Relaxed structures: Bi

Biaxial strain was applied to pure Bi in the (001) plane. Positive strain is tensile. The atoms and the rest of the lattice relaxed, so that the only stress is the imposed one.

Bi (Cmce), -1.6% biaxial strain in the (001) plane, relaxed in PBEsol (VASP):
{"group": "Cmce", "cell": {"a": 11.16, "b": 6.557, "c": 6.637}, "sites": [["Bi", "8d", 0.2081, 0, 0], ["Bi", "8f", 0, 0.175, 0.3277]]}

Bi (Cmce), -0.8% biaxial strain in the (001) plane, relaxed in PBEsol (VASP):
{"group": "Cmce", "cell": {"a": 11.251, "b": 6.61, "c": 6.583}, "sites": [["Bi", "8d", 0.2073, 0, 0], ["Bi", "8f", 0, 0.1787, 0.669]]}

Bi (Cmce), +0.8% biaxial strain in the (001) plane, relaxed in PBEsol (VASP):
{"group": "Cmce", "cell": {"a": 11.433, "b": 6.717, "c": 6.495}, "sites": [["Bi", "8d", 0.2056, 0, 0], ["Bi", "8f", 0, 0.185, 0.6623]]}

Bi (Cmce), +1.6% biaxial strain in the (001) plane, relaxed in PBEsol (VASP):
{"group": "Cmce", "cell": {"a": 11.523, "b": 6.77, "c": 6.462}, "sites": [["Bi", "8d", 0.2046, 0, 0], ["Bi", "8f", 0, 0.1872, 0.6596]]}

Bi (Cmce), +1.6% biaxial strain in the (001) plane, other dimensions held, relaxed in PBEsol (VASP):
{"group": "Cmce", "cell": {"a": 11.523, "b": 6.77, "c": 6.533}, "sites": [["Bi", "8d", 0.2042, 0, 0], ["Bi", "8f", 0, 0.1874, 0.6583]]}
